Cu4Sn3Bi (Pmm2)

The starting structure is that of SnCu (P6_3/mmc), with 1/4 of the Sn replaced by Bi in one ordered arrangement.

How was it computed?
Structure relaxed by r2SCAN in our DFT code. Relaxed separately: PBEsol (our DFT code), the machine-learned potential MACE-MPA-0 and SG4 (VASP).

Computing times, on virtual CPUs of a shared AMD EPYC server
Method | k-points | One run
r2SCAN (our DFT code) | 10×8×6 | 3.7 min on 1 CPU
PBEsol (our DFT code) | 10×8×6 | 2.4 min on 1 CPU
SG4 (VASP) | 10×8×6 | not given
r2SCAN+SOC (our DFT code) | 10×8×6 | 3.6 min on 12 CPUs
HSE06 (our DFT code) | 8×7×5 | 74 s on 8 CPUs
MACE-MPA-0 | n/a | under 1 s on 1 CPU
One run is the wall time to compute the 8-atom cell from scratch, at fixed geometry with those k-points, plus any analysis of its bands, orbitals and charges, which differs between methods.

r2SCAN: This metal's shear constants change too much with the k-mesh or smearing to give. SG4 is a GGA for solids, built on the semiclassical atom's expansion to fourth order. The density of states is a broadened average over interpolated bands, and can be 20% or more from the value at the Fermi level itself.

Where are the atoms?
The crystal is orthorhombic, Pmm2 (No. 25), with a = 4.209 Å, b = 5.067 Å, c = 7.259 Å. Its sites are Cu 2g (0, 0.248, 0.006), 2h (1/2, 0.245, 0.493); Sn 1c (1/2, 0, 0.838), 1d (1/2, 1/2, 0.165), 1a (0, 0, 0.332); Bi 1b (0, 1/2, 0.666).

What does the calculation predict?
Property | r2SCAN | PBEsol | MACE-MPA-0 | SG4
Formation energy (eV/atom) | 0.056 | −0.015 | 0.015 | −0.051
Volume per atom (Å³) | 19.35 | 18.99 | 20.01 | 18.94
Bulk modulus (GPa) | 86 | 89 | 66 | n/a
Density of states within 0.4 eV of E_F (states/eV per atom) | 0.36 | 0.37 | n/a | 0.37

It has no band gap in r2SCAN. It has none in HSE06 either.

What is known of its stability?
At 0 K, PBEsol finds no imaginary vibration at the zone centre. In r2SCAN it is unstable against its elements.